Relaxed structures: CaAg2P2

Films of CaAg2P2 with (100) faces were cut to different thicknesses. Each has the bulk's composition, and bare surfaces. Indices refer to the conventional cell of the ordered crystal (I4/mmm). The in-plane lattice was held at the bulk's, and all atoms relaxed.

The (100) surface of CaAg2P2 (I4/mmm), 4.2 Å film, relaxed in PBE (Quantum ESPRESSO):
10
Lattice="4.1896 0 0 0 11.0505 0 0 0 15.0966" pbc="T T F"
Ag 0 2.598 6.459
Ag 0 8.453 6.459
P 2.095 1.159 6.751
Ca 2.095 5.525 6.803
P 2.095 9.892 6.751
Ca 0 0 8.294
P 0 4.367 8.345
P 0 6.684 8.345
Ag 2.095 2.928 8.637
Ag 2.095 8.123 8.637

The (100) surface of CaAg2P2 (I4/mmm), 6.3 Å film, relaxed in PBE (Quantum ESPRESSO):
15
Lattice="4.1896 0 0 0 11.0505 0 0 0 17.1932" pbc="T T F"
P 2.095 1.071 6.378
P 2.095 9.979 6.378
Ag 0 2.438 6.527
Ag 0 8.612 6.527
Ca 2.095 5.525 6.948
Ca 0 0 8.597
Ag 2.095 2.456 8.597
P 0 4.126 8.597
P 0 6.924 8.597
Ag 2.095 8.595 8.597
Ca 2.095 5.525 10.245
Ag 0 2.438 10.666
Ag 0 8.612 10.666
P 2.095 1.071 10.815
P 2.095 9.979 10.815

The (100) surface of CaAg2P2 (I4/mmm), 8.4 Å film, relaxed in PBE (Quantum ESPRESSO):
20
Lattice="4.1896 0 0 0 11.0505 0 0 0 19.2898" pbc="T T F"
P 2.095 1.091 6.438
P 2.095 9.959 6.438
Ag 0 2.417 6.585
Ag 0 8.634 6.585
Ca 2.095 5.525 6.924
P 0 4.269 8.355
P 0 6.781 8.355
Ca 0 0 8.675
Ag 2.095 2.484 8.667
Ag 2.095 8.566 8.667
Ag 0 3.041 10.623
Ca 2.095 5.525 10.615
Ag 0 8.009 10.623
P 2.095 1.256 10.935
P 2.095 9.794 10.935
Ca 0 0 12.366
Ag 2.095 3.108 12.705
Ag 2.095 7.942 12.705
P 0 4.434 12.852
P 0 6.616 12.852
